Monoclinic BaTi2AlO6 from first principles

The starting structure is that of LaAlO3 (Imma), with La replaced by equal parts of Ba and Ti and half of the Al replaced by Ti in one ordered arrangement.

r2SCAN: meta-GGA DFT (VASP), gave the structure
HSE06: hybrid DFT (VASP), at the r2SCAN geometry
PBEsol: plane-wave DFT (VASP), relaxed for itself

Computing times, on virtual CPUs of a shared Intel Xeon server
Method | k-points | One run
r2SCAN (VASP) | 7×7×7 | not given
r2SCAN (GPAW) | 7×7×7 | 14 min on 8 CPUs
PBEsol (VASP) | 7×7×7 | not given
TM (VASP) | 7×7×7 | not given
HSE06 (VASP) | 4×4×4 | not given
PBEsol+DMFT (w2dynamics) | 8×8×8 | not given
One run is the wall time to compute the 10-atom cell from scratch, at fixed geometry with those k-points, plus any analysis of its bands, orbitals and charges, which differs between methods. DMFT's k-points and times are for primitive cells, which can have fewer atoms, and one run covers its bands and all the iterations of its loop.

The density of states is a broadened average over interpolated bands, and can be 20% or more from the value at the Fermi level itself. The spins were started parallel, and another order may lie lower.

Band gap (eV): r2SCAN gives 0.28, HSE06 gives 1.75, PBEsol gives 0.00
Formation energy (eV/atom): r2SCAN gives −3.131, PBEsol gives −2.948
Spin moment per atom (μB): r2SCAN gives 0.10, HSE06 gives 0.10, PBEsol gives 0.09
Volume per atom (Å³): r2SCAN gives 11.16, PBEsol gives 11.02
Density of states at E_F (states/eV per atom): PBEsol gives 0.31

The r2SCAN gap is so narrow that the bands may be crossed or inverted. Dynamical mean-field theory (PBEsol+DMFT in w2dynamics; U = 4.6 eV and J = 0.57 eV on Ti d; a static U of 8 eV on O p) describes the paramagnet at 600 K. Such results depend on U and J, and a gap is typically 0.6 eV off. The paramagnet is an insulator, whose states are 92% Ti d just below the gap and 89% just above. It has a gap of about 1.0 eV and unscreened d moments of up to 1.0 μB. These are doubtful, since the loop parted the Ti sites' d counts by 0.6 electrons, which may be an artefact of its fixed density.

At 0 K, the machine-learned potential MACE-MPA-0 finds it unstable, with imaginary vibration at the zone centre (down to 32i cm⁻¹).

The crystal is monoclinic (Cm). Its primitive cell in POSCAR format:
BaTi2AlO6
1.0
2.6653 -2.8077 3.7471
2.6653 2.8077 3.7471
-5.3119 0 -0.0136
O Al Ti Ba
6 1 2 1
Direct
0.2699 0.843 0.2752
0.843 0.2699 0.2752
0.6598 0.2259 0.6496
0.2259 0.6598 0.6496
0.7504 0.7504 0.2034
0.2393 0.2393 0.9066
0.9996 0.9996 0.4999
0.5103 0.5103 0.0067
0.2488 0.2488 0.2869
0.753 0.753 0.7469